Computed properties of AgPd4NiSn2 (Amm2)

This crystal was built from AuCu4NiSn2 (Amm2; itself made from Cu3Sn by substitution) by replacing Cu by Pd, then replacing Au by Ag.

The geometry is from PBEsol (VASP, 450 eV cutoff) under symmetry constraints. Values from the machine-learned potential MACE-MPA-0 follow a separate relaxation.

Computing times, on virtual CPUs of a shared AMD EPYC server
Method | k-points | One run
PBEsol (VASP) | 8×8×8 | 2.5 min on 4 CPUs
r2SCAN (VASP) | 8×8×8 | 3.7 min on 12 CPUs
MACE-MPA-0 | n/a | under 1 s on 1 CPU
One run is the wall time to compute the 8-atom cell from scratch, at fixed geometry with those k-points, plus any analysis of its bands, orbitals and charges, which differs between methods.

The properties listed below are for a state with no moment on Ni. The density of states is a broadened average over interpolated bands, and can be 20% or more from the value at the Fermi level itself.

Orthorhombic, Amm2 (No. 38), with a = 4.553 Å, b = 5.674 Å, c = 9.618 Å
Ni 2b (1/2, 0, 0.157)
Pd 4e (1/2, 0.247, 0.411), 4d (0, 0.248, 0.092)
Sn 2b (1/2, 0, 0.658), 2a (0, 0, 0.333)
Ag 2a (0, 0, 0.846)

Formation energy (eV/atom): PBEsol gives −0.361, MACE-MPA-0 gives −0.330
Volume per atom (Å³): PBEsol gives 15.53, MACE-MPA-0 gives 16.35
Bulk modulus (GPa): MACE-MPA-0 gives 123
Density of states at E_F (states/eV per atom): PBEsol gives 0.46

It has no band gap in PBEsol, and the states at the Fermi level are mainly Pd d and Ni d.

At 0 K, MACE-MPA-0 finds no imaginary vibration in a supercell of 64 atoms.